In3AlSbPAs2 (Cm)

This crystal was modelled from In3GaP2As2 (Cm; itself made from InP by substitution) by replacing 50% of the P by Sb in an ordered pattern, then replacing Ga by Al.

Structure relaxed by r2SCAN in our DFT code. Relaxed separately: the hybrid HSE06 (our DFT code) and PBEsol (our DFT code).

Computing times, on virtual CPUs of a shared AMD EPYC server
Method | k-points | One run
r2SCAN (our DFT code) | 8×8×5 | 3.6 min on 1 CPU
r2SCAN (VASP) | 8×8×5 | not given
PBEsol (our DFT code) | 8×8×5 | 2.3 min on 1 CPU
LAK (VASP) | 8×8×5 | not given
HISS (our DFT code) | 8×8×5 | 1.7 min on 8 CPUs
HSE06 (our DFT code) | 8×8×5 | 88 s on 8 CPUs
One run is the wall time to compute the 8-atom cell from scratch, at fixed geometry with those k-points, plus any analysis of its bands, orbitals and charges, which differs between methods.

Spin-orbit coupling is left out of the properties listed below, though the crystal holds Sb. The formation energy's elemental references include orthorhombic P.

{"space_group": "Cm (No. 8)", "abc_angstrom": [14.189, 4.283, 7.425], "angles": [90, 99.81, 90], "sites": [["Sb", "2a", 0.4387, 0, 0.8108], ["P", "2a", 0.6875, 0, 0.5411], ["Al", "2a", 0.7501, 0, 0.2565], ["As", "2a", 0.9271, 0, 0.3137], ["As", "2a", 0.1963, 0, 0.0837], ["In", "2a", 0.0074, 0, 0.0237], ["In", "2a", 0.2389, 0, 0.7385], ["In", "2a", 0.5041, 0, 0.482]]}

Method | Band gap (eV) | Formation energy (eV/atom) | Volume per atom (Å³) | Bulk modulus (GPa)
r2SCAN | 0.21 | −0.361 | 27.79 | n/a
HSE06 | 0.46 | −0.336 | 27.74 | n/a
PBEsol | 0.00 | −0.186 | 27.48 | 57

The r2SCAN gap is so narrow that the bands may be crossed or inverted. The hybrid HISS in our DFT code disagrees on the band gap, giving 0.86 eV. r2SCAN-L in the program VASP has no result, as it failed a test of convergence. The tight-binding model GFN1-xTB has no result, as it failed a test of convergence.

At 0 K, r2SCAN finds no imaginary vibration at the zone centre.